Relaxed structures: InGaS2

In InGaS2, one Ga atom in 8 was replaced by Si, Cd or Hg. All runs used one cell of 32 atoms, in which the atoms and the lattice relaxed.

InGaS2 (I4/mcm), relaxed in r2SCAN+D4:
{"group": "I4/mcm", "cell": {"a": 7.832, "c": 5.878}, "sites": [["Ga", "4b", 0, 0.5, 0.25], ["In", "4c", 0, 0, 0], ["S", "8h", 0.1573, 0.3427, 0]]}

InGaS2 (I4/mcm), relaxed in HISS:
{"group": "I4/mcm", "cell": {"a": 7.869, "c": 5.865}, "sites": [["Ga", "4b", 0, 0.5, 0.25], ["In", "4c", 0, 0, 0], ["S", "8h", 0.1552, 0.3448, 0]]}

InGaS2 (I4/mcm), relaxed in HSE06:
{"group": "I4/mcm", "cell": {"a": 7.921, "c": 5.919}, "sites": [["Ga", "4b", 0, 0.5, 0.25], ["In", "4c", 0, 0, 0], ["S", "8h", 0.1553, 0.3447, 0]]}

Si substituting for Ga in InGaS2 (I4/mcm), 1 in 8, relaxed in r2SCAN:
{"group": "I-4m2", "cell": {"a": 11.305, "c": 11.861}, "sites": [["Ga", "2a", 0, 0, 0], ["Ga", "2b", 0, 0, 0.5], ["Ga", "2c", 0, 0.5, 0.25], ["Ga", "4e", 0, 0, 0.2496], ["Ga", "4f", 0, 0.5, 0.5023], ["In", "16j", 0.2438, 0.2523, 0.3749], ["S", "8i", 0, 0.1538, 0.6253], ["S", "8i", 0, 0.1544, 0.1244], ["S", "8i", 0, 0.3473, 0.3772], ["S", "8i", 0, 0.3529, 0.8641], ["Si", "2d", 0, 0.5, 0.75]]}

Si substituting for Ga in InGaS2 (I4/mcm), 1 in 8, relaxed in PBEsol:
{"group": "I-4m2", "cell": {"a": 11.128, "c": 11.806}, "sites": [["Ga", "2a", 0, 0, 0], ["Ga", "2b", 0, 0, 0.5], ["Ga", "2c", 0, 0.5, 0.25], ["Ga", "4e", 0, 0, 0.2498], ["Ga", "4f", 0, 0.5, 0.5021], ["In", "16j", 0.2448, 0.2519, 0.3749], ["S", "8i", 0, 0.157, 0.6252], ["S", "8i", 0, 0.1575, 0.1245], ["S", "8i", 0, 0.3441, 0.3771], ["S", "8i", 0, 0.3496, 0.8643], ["Si", "2d", 0, 0.5, 0.75]]}

Si substituting for Ga in InGaS2 (I4/mcm), 1 in 8, relaxed in r2SCAN+D4:
{"group": "I-4m2", "cell": {"a": 11.21, "c": 11.806}, "sites": [["Ga", "2a", 0, 0, 0], ["Ga", "2b", 0, 0, 0.5], ["Ga", "2c", 0, 0.5, 0.25], ["Ga", "4e", 0, 0, 0.2496], ["Ga", "4f", 0, 0.5, 0.5021], ["In", "16j", 0.2443, 0.2521, 0.3749], ["S", "8i", 0, 0.1551, 0.6253], ["S", "8i", 0, 0.1557, 0.1244], ["S", "8i", 0, 0.3459, 0.3771], ["S", "8i", 0, 0.3516, 0.8642], ["Si", "2d", 0, 0.5, 0.75]]}

Si substituting for Ga in InGaS2 (I4/mcm), 1 in 8, relaxed in HISS:
{"group": "I-4m2", "cell": {"a": 11.292, "c": 11.809}, "sites": [["Ga", "2a", 0, 0, 0], ["Ga", "2b", 0, 0, 0.5], ["Ga", "2c", 0, 0.5, 0.25], ["Ga", "4e", 0, 0, 0.2496], ["Ga", "4f", 0, 0.5, 0.5026], ["In", "16j", 0.2431, 0.2524, 0.3748], ["S", "8i", 0, 0.1524, 0.6253], ["S", "8i", 0, 0.1531, 0.1244], ["S", "8i", 0, 0.3488, 0.3772], ["S", "8i", 0, 0.3543, 0.864], ["Si", "2d", 0, 0.5, 0.75]]}

Si substituting for Ga in InGaS2 (I4/mcm), 1 in 8, relaxed in HSE06:
{"group": "I-4m2", "cell": {"a": 11.372, "c": 11.903}, "sites": [["Ga", "2a", 0, 0, 0], ["Ga", "2b", 0, 0, 0.5], ["Ga", "2c", 0, 0.5, 0.25], ["Ga", "4e", 0, 0, 0.2496], ["Ga", "4f", 0, 0.5, 0.5027], ["In", "16j", 0.2431, 0.2524, 0.3748], ["S", "8i", 0, 0.1526, 0.6253], ["S", "8i", 0, 0.1532, 0.1245], ["S", "8i", 0, 0.3487, 0.3773], ["S", "8i", 0, 0.3542, 0.8637], ["Si", "2d", 0, 0.5, 0.75]]}

Cd substituting for Ga in InGaS2 (I4/mcm), 1 in 8, relaxed in r2SCAN:
{"group": "I-4m2", "cell": {"a": 11.031, "c": 12.012}, "sites": [["Cd", "2d", 0, 0.5, 0.75], ["Ga", "2a", 0, 0, 0], ["Ga", "2b", 0, 0, 0.5], ["Ga", "2c", 0, 0.5, 0.25], ["Ga", "4e", 0, 0, 0.2509], ["Ga", "4f", 0, 0.5, 0.0036], ["In", "16j", 0.2445, 0.2515, 0.8746], ["S", "8i", 0, 0.1559, 0.1262], ["S", "8i", 0, 0.1571, 0.6242], ["S", "8i", 0, 0.3324, 0.892], ["S", "8i", 0, 0.3414, 0.3726]]}

Cd substituting for Ga in InGaS2 (I4/mcm), 1 in 8, relaxed in PBEsol:
{"group": "I-4m2", "cell": {"a": 10.869, "c": 11.95}, "sites": [["Cd", "2d", 0, 0.5, 0.75], ["Ga", "2a", 0, 0, 0], ["Ga", "2b", 0, 0, 0.5], ["Ga", "2c", 0, 0.5, 0.25], ["Ga", "4e", 0, 0, 0.2507], ["Ga", "4f", 0, 0.5, 0.0028], ["In", "16j", 0.2458, 0.2513, 0.8746], ["S", "8i", 0, 0.1593, 0.1259], ["S", "8i", 0, 0.1601, 0.6243], ["S", "8i", 0, 0.3296, 0.891], ["S", "8i", 0, 0.3384, 0.3729]]}

Cd substituting for Ga in InGaS2 (I4/mcm), 1 in 8, relaxed in r2SCAN+D4:
{"group": "I-4m2", "cell": {"a": 10.946, "c": 11.95}, "sites": [["Cd", "2d", 0, 0.5, 0.75], ["Ga", "2a", 0, 0, 0], ["Ga", "2b", 0, 0, 0.5], ["Ga", "2c", 0, 0.5, 0.25], ["Ga", "4e", 0, 0, 0.2509], ["Ga", "4f", 0, 0.5, 0.0032], ["In", "16j", 0.2451, 0.2514, 0.8745], ["S", "8i", 0, 0.1572, 0.1262], ["S", "8i", 0, 0.1584, 0.6242], ["S", "8i", 0, 0.331, 0.8918], ["S", "8i", 0, 0.3402, 0.3728]]}

Cd substituting for Ga in InGaS2 (I4/mcm), 1 in 8, relaxed in HISS:
{"group": "I-4m2", "cell": {"a": 11.001, "c": 11.941}, "sites": [["Cd", "2d", 0, 0.5, 0.75], ["Ga", "2a", 0, 0, 0], ["Ga", "2b", 0, 0, 0.5], ["Ga", "2c", 0, 0.5, 0.25], ["Ga", "4e", 0, 0, 0.251], ["Ga", "4f", 0, 0.5, 0.0039], ["In", "16j", 0.2437, 0.2516, 0.8742], ["S", "8i", 0, 0.1549, 0.1261], ["S", "8i", 0, 0.156, 0.6241], ["S", "8i", 0, 0.3333, 0.8921], ["S", "8i", 0, 0.3424, 0.3727]]}

Cd substituting for Ga in InGaS2 (I4/mcm), 1 in 8, relaxed in HSE06:
{"group": "I-4m2", "cell": {"a": 11.077, "c": 12.045}, "sites": [["Cd", "2d", 0, 0.5, 0.75], ["Ga", "2a", 0, 0, 0], ["Ga", "2b", 0, 0, 0.5], ["Ga", "2c", 0, 0.5, 0.25], ["Ga", "4e", 0, 0, 0.251], ["Ga", "4f", 0, 0.5, 0.0041], ["In", "16j", 0.2437, 0.2516, 0.8743], ["S", "8i", 0, 0.155, 0.1261], ["S", "8i", 0, 0.1561, 0.6242], ["S", "8i", 0, 0.3334, 0.892], ["S", "8i", 0, 0.3423, 0.3726]]}

Hg substituting for Ga in InGaS2 (I4/mcm), 1 in 8, relaxed in r2SCAN:
{"group": "I-4m2", "cell": {"a": 11.033, "c": 12.029}, "sites": [["Ga", "2a", 0, 0, 0], ["Ga", "2b", 0, 0, 0.5], ["Ga", "2c", 0, 0.5, 0.25], ["Ga", "4e", 0, 0, 0.251], ["Ga", "4f", 0, 0.5, 0.0048], ["Hg", "2d", 0, 0.5, 0.75], ["In", "16j", 0.2444, 0.252, 0.8742], ["S", "8i", 0, 0.1558, 0.1261], ["S", "8i", 0, 0.157, 0.6241], ["S", "8i", 0, 0.3316, 0.8943], ["S", "8i", 0, 0.3412, 0.3722]]}

Hg substituting for Ga in InGaS2 (I4/mcm), 1 in 8, relaxed in PBEsol:
{"group": "I-4m2", "cell": {"a": 10.874, "c": 11.967}, "sites": [["Ga", "2a", 0, 0, 0], ["Ga", "2b", 0, 0, 0.5], ["Ga", "2c", 0, 0.5, 0.25], ["Ga", "4e", 0, 0, 0.2507], ["Ga", "4f", 0, 0.5, 0.0038], ["Hg", "2d", 0, 0.5, 0.75], ["In", "16j", 0.2457, 0.2517, 0.8743], ["S", "8i", 0, 0.1591, 0.1258], ["S", "8i", 0, 0.16, 0.6242], ["S", "8i", 0, 0.3287, 0.8933], ["S", "8i", 0, 0.3382, 0.3725]]}

Hg substituting for Ga in InGaS2 (I4/mcm), 1 in 8, relaxed in r2SCAN+D4:
{"group": "I-4m2", "cell": {"a": 10.948, "c": 11.966}, "sites": [["Ga", "2a", 0, 0, 0], ["Ga", "2b", 0, 0, 0.5], ["Ga", "2c", 0, 0.5, 0.25], ["Ga", "4e", 0, 0, 0.251], ["Ga", "4f", 0, 0.5, 0.0043], ["Hg", "2d", 0, 0.5, 0.75], ["In", "16j", 0.2449, 0.2518, 0.8742], ["S", "8i", 0, 0.1571, 0.1262], ["S", "8i", 0, 0.1583, 0.6241], ["S", "8i", 0, 0.3301, 0.8941], ["S", "8i", 0, 0.34, 0.3724]]}

Hg substituting for Ga in InGaS2 (I4/mcm), 1 in 8, relaxed in HISS:
{"group": "I-4m2", "cell": {"a": 11.002, "c": 11.955}, "sites": [["Ga", "2a", 0, 0, 0], ["Ga", "2b", 0, 0, 0.5], ["Ga", "2c", 0, 0.5, 0.25], ["Ga", "4e", 0, 0, 0.251], ["Ga", "4f", 0, 0.5, 0.0049], ["Hg", "2d", 0, 0.5, 0.75], ["In", "16j", 0.2436, 0.252, 0.8739], ["S", "8i", 0, 0.1548, 0.126], ["S", "8i", 0, 0.1559, 0.6241], ["S", "8i", 0, 0.3328, 0.8937], ["S", "8i", 0, 0.3422, 0.3723]]}

Hg substituting for Ga in InGaS2 (I4/mcm), 1 in 8, relaxed in HSE06:
{"group": "I-4m2", "cell": {"a": 11.077, "c": 12.061}, "sites": [["Ga", "2a", 0, 0, 0], ["Ga", "2b", 0, 0, 0.5], ["Ga", "2c", 0, 0.5, 0.25], ["Ga", "4e", 0, 0, 0.251], ["Ga", "4f", 0, 0.5, 0.0051], ["Hg", "2d", 0, 0.5, 0.75], ["In", "16j", 0.2436, 0.252, 0.874], ["S", "8i", 0, 0.1549, 0.126], ["S", "8i", 0, 0.156, 0.6241], ["S", "8i", 0, 0.3329, 0.8939], ["S", "8i", 0, 0.3421, 0.3722]]}
